Relaxed structures: Sn3Ge11Si2

One point defect at a time was put into Sn3Ge11Si2: Sn-on-Ge antisite (site 3 of 11); Ge vacancy (site 6 of 11); Sn vacancy (site 2 of 3). The perfect cell has 48 atoms. Its lattice was held, and the atoms relaxed.

Sn3Ge11Si2 (P3m1), relaxed in r2SCAN:
{"group": "P3m1", "cell": {"a": 4.105, "c": 26.993}, "sites": [["Ge", "1a", 0, 0, 0.2045], ["Ge", "1a", 0, 0, 0.4564], ["Ge", "1a", 0, 0, 0.5467], ["Ge", "1a", 0, 0, 0.8026], ["Ge", "1a", 0, 0, 0.9491], ["Ge", "1b", "1/3", "2/3", 0.3201], ["Ge", "1b", "1/3", "2/3", 0.8318], ["Ge", "1c", "2/3", "1/3", 0.0843], ["Ge", "1c", "2/3", "1/3", 0.1756], ["Ge", "1c", "2/3", "1/3", 0.5759], ["Ge", "1c", "2/3", "1/3", 0.6671], ["Si", "1a", 0, 0, 0.2934], ["Si", "1b", "1/3", "2/3", 0.9219], ["Sn", "1a", 0, 0, 0.0471], ["Sn", "1a", 0, 0, 0.7048], ["Sn", "1b", "1/3", "2/3", 0.4189]]}

Sn3Ge11Si2 (P3m1), relaxed in PBEsol:
{"group": "P3m1", "cell": {"a": 4.101, "c": 26.926}, "sites": [["Ge", "1a", 0, 0, 0.0515], ["Ge", "1a", 0, 0, 0.1972], ["Ge", "1a", 0, 0, 0.4529], ["Ge", "1a", 0, 0, 0.5435], ["Ge", "1a", 0, 0, 0.7954], ["Ge", "1b", "1/3", "2/3", 0.1685], ["Ge", "1b", "1/3", "2/3", 0.68], ["Ge", "1c", "2/3", "1/3", 0.333], ["Ge", "1c", "2/3", "1/3", 0.4243], ["Ge", "1c", "2/3", "1/3", 0.824], ["Ge", "1c", "2/3", "1/3", 0.9154], ["Si", "1a", 0, 0, 0.7064], ["Si", "1b", "1/3", "2/3", 0.0781], ["Sn", "1a", 0, 0, 0.295], ["Sn", "1a", 0, 0, 0.9534], ["Sn", "1b", "1/3", "2/3", 0.5813]]}

A neutral Sn-on-Ge antisite (site 3 of 11) in Sn3Ge11Si2 (P3m1), 48-atom cell, relaxed in r2SCAN:
{"group": "P31m", "cell": {"a": 7.111, "c": 26.993}, "sites": [["Ge", "1a", 0, 0, 0.0778], ["Ge", "1a", 0, 0, 0.576], ["Ge", "1a", 0, 0, 0.6671], ["Ge", "2b", "1/3", "2/3", 0.0842], ["Ge", "2b", "1/3", "2/3", 0.1757], ["Ge", "2b", "1/3", "2/3", 0.5761], ["Ge", "2b", "1/3", "2/3", 0.6671], ["Ge", "3c", 0, 0.3322, 0.3217], ["Ge", "3c", 0, 0.3328, 0.8309], ["Ge", "3c", 0, 0.6511, 0.2065], ["Ge", "3c", 0, 0.6648, 0.9475], ["Ge", "3c", 0, 0.6659, 0.4575], ["Ge", "3c", 0, 0.6664, 0.802], ["Ge", "3c", 0, 0.6664, 0.5476], ["Si", "3c", 0, 0.3325, 0.9208], ["Si", "3c", 0, 0.6642, 0.295], ["Sn", "1a", 0, 0, 0.1743], ["Sn", "3c", 0, 0.3323, 0.4202], ["Sn", "3c", 0, 0.662, 0.0454], ["Sn", "3c", 0, 0.6666, 0.7045]]}

A neutral Sn-on-Ge antisite (site 3 of 11) in Sn3Ge11Si2 (P3m1), 48-atom cell, relaxed in PBEsol:
{"group": "P31m", "cell": {"a": 7.104, "c": 26.926}, "sites": [["Ge", "1a", 0, 0, 0.0784], ["Ge", "1a", 0, 0, 0.5758], ["Ge", "1a", 0, 0, 0.6671], ["Ge", "2b", "1/3", "2/3", 0.0846], ["Ge", "2b", "1/3", "2/3", 0.1762], ["Ge", "2b", "1/3", "2/3", 0.576], ["Ge", "2b", "1/3", "2/3", 0.6671], ["Ge", "3c", 0, 0.3321, 0.3212], ["Ge", "3c", 0, 0.3328, 0.8307], ["Ge", "3c", 0, 0.651, 0.2068], ["Ge", "3c", 0, 0.6648, 0.9472], ["Ge", "3c", 0, 0.6657, 0.4571], ["Ge", "3c", 0, 0.6663, 0.8022], ["Ge", "3c", 0, 0.6664, 0.5475], ["Si", "3c", 0, 0.3324, 0.9208], ["Si", "3c", 0, 0.6643, 0.2955], ["Sn", "1a", 0, 0, 0.1751], ["Sn", "3c", 0, 0.3321, 0.4196], ["Sn", "3c", 0, 0.6619, 0.0451], ["Sn", "3c", 0, 0.6666, 0.7047]]}

A neutral Ge vacancy (site 6 of 11) in Sn3Ge11Si2 (P3m1), 48-atom cell, spin-polarized, relaxed in r2SCAN:
{"group": "P31m", "cell": {"a": 7.111, "c": 26.993}, "sites": [["Ge", "1a", 0, 0, 0.2027], ["Ge", "1a", 0, 0, 0.4547], ["Ge", "1a", 0, 0, 0.5449], ["Ge", "1a", 0, 0, 0.9436], ["Ge", "2b", "1/3", "2/3", 0.2023], ["Ge", "2b", "1/3", "2/3", 0.4604], ["Ge", "2b", "1/3", "2/3", 0.5525], ["Ge", "2b", "1/3", "2/3", 0.7958], ["Ge", "2b", "1/3", "2/3", 0.9432], ["Ge", "3c", 0, 0.2533, 0.6738], ["Ge", "3c", 0, 0.3229, 0.5809], ["Ge", "3c", 0, 0.3332, 0.1729], ["Ge", "3c", 0, 0.3333, 0.0809], ["Ge", "3c", 0, 0.6556, 0.8246], ["Ge", "3c", 0, 0.6653, 0.3198], ["Si", "1a", 0, 0, 0.2925], ["Si", "2b", "1/3", "2/3", 0.2917], ["Si", "3c", 0, 0.6679, 0.9152], ["Sn", "1a", 0, 0, 0.0422], ["Sn", "1a", 0, 0, 0.7828], ["Sn", "2b", "1/3", "2/3", 0.0421], ["Sn", "2b", "1/3", "2/3", 0.6972], ["Sn", "3c", 0, 0.6618, 0.4196]]}

A neutral Ge vacancy (site 6 of 11) in Sn3Ge11Si2 (P3m1), 48-atom cell, spin-polarized, relaxed in PBEsol:
{"group": "P31m", "cell": {"a": 7.104, "c": 26.926}, "sites": [["Ge", "1a", 0, 0, 0.2031], ["Ge", "1a", 0, 0, 0.4553], ["Ge", "1a", 0, 0, 0.5456], ["Ge", "1a", 0, 0, 0.9427], ["Ge", "2b", "1/3", "2/3", 0.2025], ["Ge", "2b", "1/3", "2/3", 0.4623], ["Ge", "2b", "1/3", "2/3", 0.5547], ["Ge", "2b", "1/3", "2/3", 0.7945], ["Ge", "2b", "1/3", "2/3", 0.9419], ["Ge", "3c", 0, 0.2426, 0.6756], ["Ge", "3c", 0, 0.3216, 0.5825], ["Ge", "3c", 0, 0.3332, 0.1731], ["Ge", "3c", 0, 0.3335, 0.0807], ["Ge", "3c", 0, 0.6575, 0.8233], ["Ge", "3c", 0, 0.6651, 0.3199], ["Si", "1a", 0, 0, 0.2933], ["Si", "2b", "1/3", "2/3", 0.2924], ["Si", "3c", 0, 0.6682, 0.9141], ["Sn", "1a", 0, 0, 0.0414], ["Sn", "1a", 0, 0, 0.7799], ["Sn", "2b", "1/3", "2/3", 0.0409], ["Sn", "2b", "1/3", "2/3", 0.6953], ["Sn", "3c", 0, 0.6603, 0.4199]]}

A neutral Sn vacancy (site 2 of 3) in Sn3Ge11Si2 (P3m1), 48-atom cell, spin-polarized, relaxed in r2SCAN:
{"group": "P31m", "cell": {"a": 7.111, "c": 26.993}, "sites": [["Ge", "1a", 0, 0, 0.3266], ["Ge", "1a", 0, 0, 0.8312], ["Ge", "2b", "1/3", "2/3", 0.3238], ["Ge", "2b", "1/3", "2/3", 0.8311], ["Ge", "3c", 0, 0.262, 0.4508], ["Ge", "3c", 0, 0.3296, 0.5418], ["Ge", "3c", 0, 0.3316, 0.2078], ["Ge", "3c", 0, 0.3331, 0.8018], ["Ge", "3c", 0, 0.3335, 0.9488], ["Ge", "3c", 0, 0.6655, 0.6646], ["Ge", "3c", 0, 0.6667, 0.5731], ["Ge", "3c", 0, 0.6667, 0.1777], ["Ge", "3c", 0, 0.6669, 0.0862], ["Si", "1a", 0, 0, 0.9216], ["Si", "2b", "1/3", "2/3", 0.9215], ["Si", "3c", 0, 0.3313, 0.2971], ["Sn", "2b", "1/3", "2/3", 0.4233], ["Sn", "3c", 0, 0.3328, 0.7036], ["Sn", "3c", 0, 0.3335, 0.0473]]}

A neutral Sn vacancy (site 2 of 3) in Sn3Ge11Si2 (P3m1), 48-atom cell, spin-polarized, relaxed in PBEsol (doubtful):
{"group": "P31m", "cell": {"a": 7.104, "c": 26.926}, "sites": [["Ge", "1a", 0, 0, 0.3302], ["Ge", "1a", 0, 0, 0.8307], ["Ge", "2b", "1/3", "2/3", 0.3265], ["Ge", "2b", "1/3", "2/3", 0.8305], ["Ge", "3c", 0, 0.2441, 0.4463], ["Ge", "3c", 0, 0.3284, 0.5387], ["Ge", "3c", 0, 0.3301, 0.2105], ["Ge", "3c", 0, 0.333, 0.8009], ["Ge", "3c", 0, 0.3335, 0.9488], ["Ge", "3c", 0, 0.6649, 0.6622], ["Ge", "3c", 0, 0.6653, 0.5698], ["Ge", "3c", 0, 0.6661, 0.1802], ["Ge", "3c", 0, 0.6666, 0.0878], ["Si", "1a", 0, 0, 0.9218], ["Si", "2b", "1/3", "2/3", 0.9217], ["Si", "3c", 0, 0.3328, 0.3005], ["Sn", "2b", "1/3", "2/3", 0.4268], ["Sn", "3c", 0, 0.3322, 0.702], ["Sn", "3c", 0, 0.3334, 0.048]]}
